Relaxed structures: Ni

In pure Ni, the spins of the Ni atoms were started parallel, alternating in sign from one plane of Ni to the next, or absent. The atoms, the lattice and the sizes of the moments relaxed in each state.

Ni (P63/mmc), spins ferromagnetic, relaxed in PBE (VASP):
{"group": "P6_3/mmc", "cell": {"a": 2.485, "c": 4.081}, "sites": [["Ni", "2c", "1/3", "2/3", 0.25]]}

Ni (P63/mmc), spins alternating (0001) planes, relaxed in PBE (VASP):
{"group": "P6_3/mmc", "cell": {"a": 2.476, "c": 4.096}, "sites": [["Ni", "2c", "1/3", "2/3", 0.25]]}

Ni (started in P63/mmc), spins alternating (11-20) planes, relaxed in PBE (VASP):
{"group": "Cmcm", "cell": {"a": 2.476, "b": 4.292, "c": 4.089}, "sites": [["Ni", "4c", 0, 0.3344, 0.25]]}

Ni (P63/mmc), no spin, relaxed in PBE (VASP):
{"group": "P6_3/mmc", "cell": {"a": 2.476, "c": 4.089}, "sites": [["Ni", "2c", "1/3", "2/3", 0.25]]}
